Relaxed structures: Se2S

Biaxial strain was applied to Se2S in the (001) plane. Positive strain is tensile. Indices refer to the conventional cell of the ordered crystal (P1). The atoms and the rest of the lattice relaxed, so that the only stress is the imposed one.

Se2S (P1), relaxed in HSE06+D3 (VASP):
6
Lattice="5.8788 -0.2053 0.09 1.1309 -0.8214 5.7416 0.3004 -5.8365 0.0396" pbc="T T T"
S 0.667 -3.832 0.152
Se 4.518 -1.963 3.209
Se 0.914 -1.36 3.39
S 4.342 -4.104 3.609
Se 1.172 -0.966 5.676
Se 3.956 -4.355 5.75

Se2S (P1), relaxed in rev-vdW-DF2 (VASP):
6
Lattice="5.6086 -0.0029 -0.0032 0.9652 -0.713 5.5642 0.0964 -5.5526 0.0019" pbc="T T T"
Se 0.054 -0.215 0.008
S 0.509 -3.585 0.29
Se 4.085 -1.618 2.902
Se 0.811 -1.218 3.22
S 3.911 -3.801 3.34
Se 3.664 -4.019 5.544

Se2S (P1), relaxed in r2SCAN+rVV10 (VASP):
6
Lattice="5.6728 -0.0167 0.0533 1.0339 -0.7555 5.5767 0.1113 -5.5837 0.0402" pbc="T T T"
S 0.519 -3.618 0.262
Se 4.21 -1.675 3.02
Se 0.837 -1.274 3.238
S 4.024 -3.83 3.431
Se 3.722 -4.08 5.601
Se 1.093 -0.946 5.55

Se2S (P1), -1.2% biaxial strain in the (001) plane, relaxed in HSE06+D3 (VASP):
6
Lattice="5.8095 -0.2044 0.083 1.1124 -0.7972 5.7808 0.2984 -5.7675 0.0249" pbc="T T T"
S 0.659 -3.791 0.167
Se 4.446 -1.916 3.21
Se 0.911 -1.314 3.409
S 4.276 -4.055 3.625
Se 1.15 -0.967 5.703
Se 3.927 -4.289 5.774

Se2S (P1), -1.2% biaxial strain in the (001) plane, relaxed in rev-vdW-DF2 (VASP):
6
Lattice="5.5413 -0.002 -0.0231 0.9335 -0.6951 5.5999 0.0943 -5.4852 -0.0074" pbc="T T T"
Se 0.055 -0.237 0.002
S 0.506 -3.541 0.305
Se 4.005 -1.578 2.894
Se 0.801 -1.182 3.245
S 3.83 -3.76 3.345
Se 3.624 -3.955 5.554

Se2S (P1), -1.2% biaxial strain in the (001) plane, relaxed in r2SCAN+D3(BJ) (VASP):
6
Lattice="5.6152 -0.0214 0.0328 1.0049 -0.7308 5.6115 0.1148 -5.5313 0.0195" pbc="T T T"
S 0.519 -3.591 0.262
Se 4.145 -1.64 3.01
Se 0.825 -1.234 3.261
S 3.959 -3.789 3.435
Se 3.687 -4.025 5.607
Se 1.066 -0.941 5.575

Se2S (P1), -1.2% biaxial strain in the (001) plane, relaxed in r2SCAN+rVV10 (VASP):
6
Lattice="5.6025 -0.0182 0.0289 0.9979 -0.7355 5.6134 0.1115 -5.5145 0.0285" pbc="T T T"
S 0.519 -3.572 0.275
Se 4.126 -1.636 3.005
Se 0.823 -1.236 3.267
S 3.939 -3.789 3.431
Se 3.681 -4.017 5.607
Se 1.056 -0.946 5.585

Se2S (P1), -2.4% biaxial strain in the (001) plane, relaxed in HSE06+D3 (VASP):
6
Lattice="5.7378 -0.2014 0.0863 1.1024 -0.7778 5.8407 0.2938 -5.6968 0.0181" pbc="T T T"
S 0.641 -3.745 0.182
Se 4.385 -1.875 3.232
Se 0.92 -1.278 3.449
S 4.216 -4.009 3.667
Se 3.897 -4.22 5.822
Se 1.132 -0.969 5.752

Se2S (P1), -2.4% biaxial strain in the (001) plane, relaxed in rev-vdW-DF2 (VASP):
6
Lattice="5.4732 -0.0015 -0.0451 0.8984 -0.6745 5.6317 0.0924 -5.4181 -0.0182" pbc="T T T"
S 0.505 -3.501 0.319
Se 3.918 -1.535 2.882
S 3.745 -3.715 3.346
Se 0.786 -1.143 3.266
Se 3.583 -3.89 5.559
Se 0.957 -0.936 5.627

Se2S (P1), -2.4% biaxial strain in the (001) plane, relaxed in r2SCAN+D3(BJ) (VASP):
6
Lattice="5.546 -0.0205 0.0129 0.9724 -0.7033 5.6456 0.1126 -5.4636 0.002" pbc="T T T"
S 0.514 -3.55 0.269
Se 4.064 -1.594 2.996
Se 0.814 -1.189 3.282
S 3.881 -3.741 3.439
Se 3.644 -3.954 5.615
Se 1.032 -0.936 5.601

Se2S (P1), -2.4% biaxial strain in the (001) plane, relaxed in r2SCAN+rVV10 (VASP):
6
Lattice="5.5332 -0.0173 0.02 0.9753 -0.7074 5.652 0.1092 -5.447 0.0121" pbc="T T T"
S 0.507 -3.532 0.283
Se 4.055 -1.591 3.003
Se 0.821 -1.189 3.287
S 3.873 -3.739 3.449
Se 3.644 -3.944 5.63
Se 1.029 -0.941 5.61

Se2S (P1), -3.6% biaxial strain in the (001) plane, relaxed in HSE06+D3 (VASP):
6
Lattice="5.6653 -0.1988 0.0234 1.024 -0.7742 5.8571 0.2901 -5.627 0.0237" pbc="T T T"
S 0.66 -3.689 0.206
Se 4.255 -1.847 3.184
Se 0.863 -1.262 3.473
S 4.082 -3.979 3.629
Se 3.831 -4.168 5.794
Se 1.067 -0.977 5.778

Se2S (P1), -3.6% biaxial strain in the (001) plane, relaxed in rev-vdW-DF2 (VASP):
6
Lattice="5.4052 -0.0016 -0.0981 0.83 -0.6798 5.6648 0.0911 -5.3517 -0.0057" pbc="T T T"
Se 0.072 -0.27 0.012
S 0.531 -3.443 0.346
Se 3.8 -1.515 2.855
S 3.617 -3.696 3.323
Se 0.736 -1.14 3.316
Se 3.526 -3.846 5.539

Se2S (P1), -3.6% biaxial strain in the (001) plane, relaxed in r2SCAN+D3(BJ) (VASP):
6
Lattice="5.4765 -0.0204 -0.036 0.9087 -0.6912 5.6758 0.1112 -5.3966 -0.0022" pbc="T T T"
S 0.53 -3.5 0.286
Se 3.952 -1.559 2.964
Se 0.771 -1.166 3.319
S 3.763 -3.704 3.412
Se 3.588 -3.899 5.595
Se 0.977 -0.939 5.641

Se2S (P1), -3.6% biaxial strain in the (001) plane, relaxed in r2SCAN+rVV10 (VASP):
6
Lattice="5.464 -0.0171 -0.0143 0.9267 -0.6827 5.6802 0.1078 -5.3801 -0.0043" pbc="T T T"
S 0.512 -3.49 0.292
Se 3.959 -1.545 2.977
Se 0.794 -1.149 3.31
S 3.775 -3.692 3.433
Se 3.593 -3.878 5.619
Se 0.985 -0.939 5.637

Se2S (P1), -3.6% biaxial strain in the (001) plane, other dimensions held, relaxed in HSE06+D3 (VASP):
6
Lattice="5.6684 -0.1997 0.0774 1.0842 -0.7963 5.737 0.2912 -5.6275 0.0398" pbc="T T T"
S 0.642 -3.693 0.246
Se 4.306 -1.858 3.146
Se 0.912 -1.271 3.364
S 4.14 -3.992 3.58
Se 3.875 -4.191 5.742
Se 1.116 -1.001 5.669

Se2S (P1), -3.6% biaxial strain in the (001) plane, other dimensions held, relaxed in rev-vdW-DF2 (VASP):
6
Lattice="5.4067 -0.0019 -0.0046 0.9287 -0.6858 5.5644 0.092 -5.3519 0.0005" pbc="T T T"
Se 0.037 -0.275 0.003
S 0.484 -3.453 0.371
Se 3.889 -1.519 2.86
Se 0.829 -1.122 3.203
S 3.728 -3.7 3.324
Se 3.59 -3.859 5.537

Se2S (P1), -3.6% biaxial strain in the (001) plane, other dimensions held, relaxed in r2SCAN+D3(BJ) (VASP):
6
Lattice="5.479 -0.021 0.0534 1.0032 -0.7274 5.5768 0.1122 -5.397 0.0329" pbc="T T T"
S 0.497 -3.498 0.331
Se 4.034 -1.588 2.977
Se 0.852 -1.182 3.222
S 3.862 -3.733 3.418
Se 1.043 -0.97 5.545
Se 3.655 -3.934 5.596

Se2S (P1), -3.6% biaxial strain in the (001) plane, other dimensions held, relaxed in r2SCAN+rVV10 (VASP):
6
Lattice="5.4668 -0.0179 0.0561 1.003 -0.7294 5.5786 0.1089 -5.3806 0.0377" pbc="T T T"
S 0.492 -3.486 0.344
Se 4.021 -1.579 2.977
Se 0.856 -1.178 3.22
S 3.847 -3.727 3.42
Se 1.043 -0.978 5.547
Se 3.652 -3.922 5.602
